Relaxed structures: CdZn3O4

In CdZn3O4, every O atom was replaced by S, Se or Te. Each began in the structure of CdZn3O4, and the atoms and the lattice relaxed within its symmetry.

CdZn3Se4 (Pm), relaxed in PBEsol (GPAW):
{"group": "Pm", "cell": {"a": 6.66, "b": 4.044, "c": 7.042, "beta": 90.06}, "sites": [["Cd", "1a", 0.4934, 0, 0.6637], ["Se", "1a", 0.1013, 0, 0.6646], ["Se", "1a", 0.6292, 0, 0.3176], ["Se", "1b", 0.1275, 0.5, 0.168], ["Se", "1b", 0.634, 0.5, 0.851], ["Zn", "1a", 0.9977, 0, 0.328], ["Zn", "1b", 0.4965, 0.5, 0.1682], ["Zn", "1b", 0.9993, 0.5, 0.8388]]}
